Crystal record: Hf2ZrAl (P4/mmm)

The starting structure is a calculated one from the Alexandria database (agm001198047).

r2SCAN: meta-GGA DFT (our DFT code), gave the structure
PBEsol: plane-wave DFT (our DFT code), relaxed for itself

Computing times, on virtual CPUs of a shared AMD EPYC server
Method | k-points | One run
r2SCAN (our DFT code) | 9×9×8 | 36 s on 1 CPU
PBEsol (our DFT code) | 9×9×8 | 19 s on 1 CPU
SCAN+rVV10 (VASP) | 9×9×8 | not given
SCAN (VASP) | 9×9×8 | not given
HSE06 (our DFT code) | 7×7×7 | 32 s on 4 CPUs
HISS (our DFT code) | 7×7×7 | 32 s on 4 CPUs
RPA@r2SCAN (VASP) | n/a | not given
One run is the wall time to compute the 4-atom cell from scratch, at fixed geometry with those k-points, plus any analysis of its bands, orbitals and charges, which differs between methods. The RPA's time for a cell covers about twenty starts of its program, on the primitive cell and several k-meshes, which count as one run.

The plasma energy is the unscreened one, from the bands' slopes on the Fermi surface, which was sampled on a fine grid of its own, and not on the k-mesh. It is not the plasmon's energy, which is shifted by transitions between bands. Among metals that have been measured, Drude fits to optical data mostly come within 10% of such values for simple and noble metals. They are up to about 40% lower for transition metals and their compounds, and lower still for strongly correlated ones. The mean over directions is a root mean square. Spin-orbit coupling can matter with Hf: in tests on metals with 5d elements, it lowered the plasma energy by 5% typically and 17% at most. The resistivity is only the part that phonons cause in a perfect, ordered crystal, by the Boltzmann equation with harmonic phonons and no thermal expansion. In tests, half of 74 compounds measured 1.1 to 2 times r2SCAN's value, or 1.2 to 2.1 times PBEsol's, in part from their defects. A quarter measured more, carbides often several times as much, and a few about a third less than was computed. Spin-orbit coupling is left out, and can matter with Hf: in tests with Ta, W, Re, Ir and Pt, leaving it out put the resistivity 4 to 36% low. The mean over directions is the inverse of the mean conductivity, and is near a polycrystal's value.

{"space_group": "P4/mmm (No. 123)", "abc_angstrom": [4.339, 4.339, 4.342], "angles": [90, 90, 90], "sites": [["Al", "1c", 0.5, 0.5, 0], ["Zr", "1a", 0, 0, 0], ["Hf", "2e", 0, 0.5, 0.5]]}

At 0 K, r2SCAN finds no imaginary vibration in a supercell of 108 atoms. The RPA's numerical error is about 5 meV per atom in a crystal with a clear gap and 15 in one without, or at times three times that, so it doesn't resolve smaller differences. In RPA@r2SCAN (VASP), at the r2SCAN geometry, this crystal's formation energy from the elements is −0.244 eV/atom.

Property | Method and value
Formation energy (eV/atom) | r2SCAN gives −0.265, PBEsol gives −0.273
Volume per atom (Å³) | r2SCAN gives 20.44, PBEsol gives 19.87
Resistivity from phonons at 300 K (mean over directions), in μΩ cm | r2SCAN gives 38.2, PBEsol gives 32.2
Drude plasma energy (mean over directions), in eV | r2SCAN gives 3.68, PBEsol gives 3.72

It has no band gap in r2SCAN, and the states at the Fermi level are mainly Hf d and Zr d. It has none in HSE06 or HISS either.